Relaxed structures: SrCu2SiS4

Biaxial strain was applied to SrCu2SiS4 in the (001) plane. Positive strain is tensile. Indices refer to the conventional cell of the ordered crystal (I-42m). The atoms and the rest of the lattice relaxed, so that the only stress is the imposed one.

SrCu2SiS4 (I-42m), +1.2% biaxial strain in the (001) plane, relaxed in r2SCAN:
{"group": "I-42m", "cell": {"a": 6.282, "c": 8.019}, "sites": [["Cu", "4d", 0, 0.5, 0.25], ["S", "8i", 0.1944, 0.1944, 0.3447], ["Si", "2b", 0, 0, 0.5], ["Sr", "2a", 0, 0, 0]]}

SrCu2SiS4 (I-42m), +1.2% biaxial strain in the (001) plane, relaxed in PBEsol:
{"group": "I-42m", "cell": {"a": 6.211, "c": 7.953}, "sites": [["Cu", "4d", 0, 0.5, 0.25], ["S", "8i", 0.1964, 0.1964, 0.3423], ["Si", "2b", 0, 0, 0.5], ["Sr", "2a", 0, 0, 0]]}

SrCu2SiS4 (I-42m), +1.2% biaxial strain in the (001) plane, relaxed in r2SCAN+D3(BJ)-ATM:
{"group": "I-42m", "cell": {"a": 6.277, "c": 7.904}, "sites": [["Cu", "4d", 0, 0.5, 0.25], ["S", "8i", 0.1947, 0.1947, 0.3436], ["Si", "2b", 0, 0, 0.5], ["Sr", "2a", 0, 0, 0]]}

SrCu2SiS4 (I-42m), +1.2% biaxial strain in the (001) plane, relaxed in HSE06:
{"group": "I-42m", "cell": {"a": 6.322, "c": 8.031}, "sites": [["Cu", "4d", 0, 0.5, 0.25], ["S", "8i", 0.1934, 0.1934, 0.346], ["Si", "2b", 0, 0, 0.5], ["Sr", "2a", 0, 0, 0]]}

SrCu2SiS4 (I-42m), +1.2% biaxial strain in the (001) plane, relaxed in HISS:
{"group": "I-42m", "cell": {"a": 6.313, "c": 8.007}, "sites": [["Cu", "4d", 0, 0.5, 0.25], ["S", "8i", 0.1929, 0.1929, 0.3469], ["Si", "2b", 0, 0, 0.5], ["Sr", "2a", 0, 0, 0]]}

SrCu2SiS4 (I-42m), +2.4% biaxial strain in the (001) plane, relaxed in r2SCAN:
{"group": "I-42m", "cell": {"a": 6.357, "c": 7.868}, "sites": [["Cu", "4d", 0, 0.5, 0.25], ["S", "8i", 0.1934, 0.1934, 0.3429], ["Si", "2b", 0, 0, 0.5], ["Sr", "2a", 0, 0, 0]]}

SrCu2SiS4 (I-42m), +2.4% biaxial strain in the (001) plane, relaxed in PBEsol:
{"group": "I-42m", "cell": {"a": 6.284, "c": 7.789}, "sites": [["Cu", "4d", 0, 0.5, 0.25], ["S", "8i", 0.1955, 0.1955, 0.3404], ["Si", "2b", 0, 0, 0.5], ["Sr", "2a", 0, 0, 0]]}

SrCu2SiS4 (I-42m), +2.4% biaxial strain in the (001) plane, relaxed in r2SCAN+D3(BJ)-ATM:
{"group": "I-42m", "cell": {"a": 6.351, "c": 7.76}, "sites": [["Cu", "4d", 0, 0.5, 0.25], ["S", "8i", 0.1938, 0.1938, 0.3419], ["Si", "2b", 0, 0, 0.5], ["Sr", "2a", 0, 0, 0]]}

SrCu2SiS4 (I-42m), +2.4% biaxial strain in the (001) plane, relaxed in HSE06:
{"group": "I-42m", "cell": {"a": 6.397, "c": 7.878}, "sites": [["Cu", "4d", 0, 0.5, 0.25], ["S", "8i", 0.1922, 0.1922, 0.3439], ["Si", "2b", 0, 0, 0.5], ["Sr", "2a", 0, 0, 0]]}

SrCu2SiS4 (I-42m), +2.4% biaxial strain in the (001) plane, relaxed in HISS:
{"group": "I-42m", "cell": {"a": 6.388, "c": 7.855}, "sites": [["Cu", "4d", 0, 0.5, 0.25], ["S", "8i", 0.1916, 0.1916, 0.3448], ["Si", "2b", 0, 0, 0.5], ["Sr", "2a", 0, 0, 0]]}

SrCu2SiS4 (I-42m), +3.6% biaxial strain in the (001) plane, relaxed in r2SCAN:
{"group": "I-42m", "cell": {"a": 6.431, "c": 7.739}, "sites": [["Cu", "4d", 0, 0.5, 0.25], ["S", "8i", 0.1924, 0.1924, 0.3413], ["Si", "2b", 0, 0, 0.5], ["Sr", "2a", 0, 0, 0]]}

SrCu2SiS4 (I-42m), +3.6% biaxial strain in the (001) plane, relaxed in PBEsol:
{"group": "I-42m", "cell": {"a": 6.358, "c": 7.647}, "sites": [["Cu", "4d", 0, 0.5, 0.25], ["S", "8i", 0.1947, 0.1947, 0.3387], ["Si", "2b", 0, 0, 0.5], ["Sr", "2a", 0, 0, 0]]}

SrCu2SiS4 (I-42m), +3.6% biaxial strain in the (001) plane, relaxed in r2SCAN+D3(BJ)-ATM:
{"group": "I-42m", "cell": {"a": 6.426, "c": 7.638}, "sites": [["Cu", "4d", 0, 0.5, 0.25], ["S", "8i", 0.1928, 0.1928, 0.3404], ["Si", "2b", 0, 0, 0.5], ["Sr", "2a", 0, 0, 0]]}

SrCu2SiS4 (I-42m), +3.6% biaxial strain in the (001) plane, relaxed in HSE06:
{"group": "I-42m", "cell": {"a": 6.472, "c": 7.748}, "sites": [["Cu", "4d", 0, 0.5, 0.25], ["S", "8i", 0.191, 0.191, 0.3421], ["Si", "2b", 0, 0, 0.5], ["Sr", "2a", 0, 0, 0]]}

SrCu2SiS4 (I-42m), +3.6% biaxial strain in the (001) plane, relaxed in HISS:
{"group": "I-42m", "cell": {"a": 6.463, "c": 7.728}, "sites": [["Cu", "4d", 0, 0.5, 0.25], ["S", "8i", 0.1904, 0.1904, 0.343], ["Si", "2b", 0, 0, 0.5], ["Sr", "2a", 0, 0, 0]]}

SrCu2SiS4 (I-42m), +3.6% biaxial strain in the (001) plane, other dimensions held, relaxed in r2SCAN:
{"group": "I-42m", "cell": {"a": 6.431, "c": 8.194}, "sites": [["Cu", "4d", 0, 0.5, 0.25], ["S", "8i", 0.1918, 0.1918, 0.346], ["Si", "2b", 0, 0, 0.5], ["Sr", "2a", 0, 0, 0]]}

SrCu2SiS4 (I-42m), +3.6% biaxial strain in the (001) plane, other dimensions held, relaxed in PBEsol:
{"group": "I-42m", "cell": {"a": 6.358, "c": 8.143}, "sites": [["Cu", "4d", 0, 0.5, 0.25], ["S", "8i", 0.1938, 0.1938, 0.3436], ["Si", "2b", 0, 0, 0.5], ["Sr", "2a", 0, 0, 0]]}

SrCu2SiS4 (I-42m), +3.6% biaxial strain in the (001) plane, other dimensions held, relaxed in r2SCAN+D3(BJ)-ATM:
{"group": "I-42m", "cell": {"a": 6.426, "c": 8.071}, "sites": [["Cu", "4d", 0, 0.5, 0.25], ["S", "8i", 0.192, 0.192, 0.3447], ["Si", "2b", 0, 0, 0.5], ["Sr", "2a", 0, 0, 0]]}

SrCu2SiS4 (I-42m), +3.6% biaxial strain in the (001) plane, other dimensions held, relaxed in HSE06:
{"group": "I-42m", "cell": {"a": 6.472, "c": 8.212}, "sites": [["Cu", "4d", 0, 0.5, 0.25], ["S", "8i", 0.1906, 0.1906, 0.3474], ["Si", "2b", 0, 0, 0.5], ["Sr", "2a", 0, 0, 0]]}

SrCu2SiS4 (I-42m), +3.6% biaxial strain in the (001) plane, other dimensions held, relaxed in HISS:
{"group": "I-42m", "cell": {"a": 6.463, "c": 8.184}, "sites": [["Cu", "4d", 0, 0.5, 0.25], ["S", "8i", 0.1899, 0.1899, 0.3483], ["Si", "2b", 0, 0, 0.5], ["Sr", "2a", 0, 0, 0]]}
